Relaxed structures: CoCl2

In CoCl2, every Co atom was replaced by Mn, Ni, Zn or Cd. Each began in the structure of CoCl2, and the atoms and the lattice relaxed within its symmetry.

CoCl2 (R-3m), spin-polarized, relaxed in rVV10 (our DFT code):
{"group": "R-3m", "cell": {"a": 3.562, "c": 17.05}, "sites": [["Cl", "6c", 0, 0, 0.2547], ["Co", "3a", 0, 0, 0]]}

CoCl2 (R-3m), spin-polarized, relaxed in LDA (GPAW):
{"group": "R-3m", "cell": {"a": 3.356, "c": 16.92}, "sites": [["Cl", "6c", 0, 0, 0.2543], ["Co", "3a", 0, 0, 0]]}

CoCl2 (R-3m), spin-polarized, relaxed in r2SCAN+rVV10 (our DFT code):
{"group": "R-3m", "cell": {"a": 3.525, "c": 17.154}, "sites": [["Cl", "6c", 0, 0, 0.2562], ["Co", "3a", 0, 0, 0]]}

MnCl2 (R-3m), spin-polarized, not the ground state, relaxed in rVV10 (our DFT code):
{"group": "R-3m", "cell": {"a": 3.706, "c": 17.292}, "sites": [["Cl", "6c", 0, 0, 0.2525], ["Mn", "3a", 0, 0, 0]]}

MnCl2 (R-3m), spin-polarized, not the ground state, relaxed in r2SCAN+rVV10 (our DFT code):
{"group": "R-3m", "cell": {"a": 3.669, "c": 17.443}, "sites": [["Cl", "6c", 0, 0, 0.2538], ["Mn", "3a", 0, 0, 0]]}

MnCl2 (R-3m), spin-polarized, not the ground state, relaxed in LDA (SIESTA):
{"group": "R-3m", "cell": {"a": 3.568, "c": 16.792}, "sites": [["Cl", "6c", 0, 0, 0.2508], ["Mn", "3a", 0, 0, 0]]}

NiCl2 (R-3m), spin-polarized, relaxed in rVV10 (our DFT code):
{"group": "R-3m", "cell": {"a": 3.503, "c": 17.001}, "sites": [["Cl", "6c", 0, 0, 0.2553], ["Ni", "3a", 0, 0, 0]]}

NiCl2 (R-3m), spin-polarized, relaxed in r2SCAN+rVV10 (our DFT code):
{"group": "R-3m", "cell": {"a": 3.449, "c": 17.183}, "sites": [["Cl", "6c", 0, 0, 0.2566], ["Ni", "3a", 0, 0, 0]]}

ZnCl2 (R-3m), relaxed in rVV10 (our DFT code):
{"group": "R-3m", "cell": {"a": 3.602, "c": 17.323}, "sites": [["Cl", "6c", 0, 0, 0.2535], ["Zn", "3a", 0, 0, 0]]}

ZnCl2 (R-3m), relaxed in r2SCAN+rVV10 (our DFT code):
{"group": "R-3m", "cell": {"a": 3.535, "c": 17.42}, "sites": [["Cl", "6c", 0, 0, 0.2551], ["Zn", "3a", 0, 0, 0]]}

ZnCl2 (R-3m), relaxed in LDA (SIESTA):
{"group": "R-3m", "cell": {"a": 3.482, "c": 16.811}, "sites": [["Cl", "6c", 0, 0, 0.2522], ["Zn", "3a", 0, 0, 0]]}

CdCl2 (R-3m), relaxed in rVV10 (our DFT code):
{"group": "R-3m", "cell": {"a": 3.894, "c": 17.309}, "sites": [["Cd", "3a", 0, 0, 0], ["Cl", "6c", 0, 0, 0.2493]]}

CdCl2 (R-3m), relaxed in r2SCAN+rVV10 (our DFT code):
{"group": "R-3m", "cell": {"a": 3.833, "c": 17.446}, "sites": [["Cd", "3a", 0, 0, 0], ["Cl", "6c", 0, 0, 0.2511]]}

MnCl2 (R-3m), held on the lattice of CoCl2, spin-polarized, relaxed in rVV10 (our DFT code):
{"group": "R-3m", "cell": {"a": 3.562, "c": 17.05}, "sites": [["Cl", "6c", 0, 0, 0.2485], ["Mn", "3a", 0, 0, 0]]}

MnCl2 (R-3m), held on the lattice of CoCl2, spin-polarized, relaxed in r2SCAN+rVV10 (our DFT code):
{"group": "R-3m", "cell": {"a": 3.526, "c": 17.17}, "sites": [["Cl", "6c", 0, 0, 0.2496], ["Mn", "3a", 0, 0, 0]]}

MnCl2 (R-3m), held on the lattice of CoCl2, spin-polarized, relaxed in LDA (SIESTA):
{"group": "R-3m", "cell": {"a": 3.343, "c": 16.783}, "sites": [["Cl", "6c", 0, 0, 0.2454], ["Mn", "3a", 0, 0, 0]]}
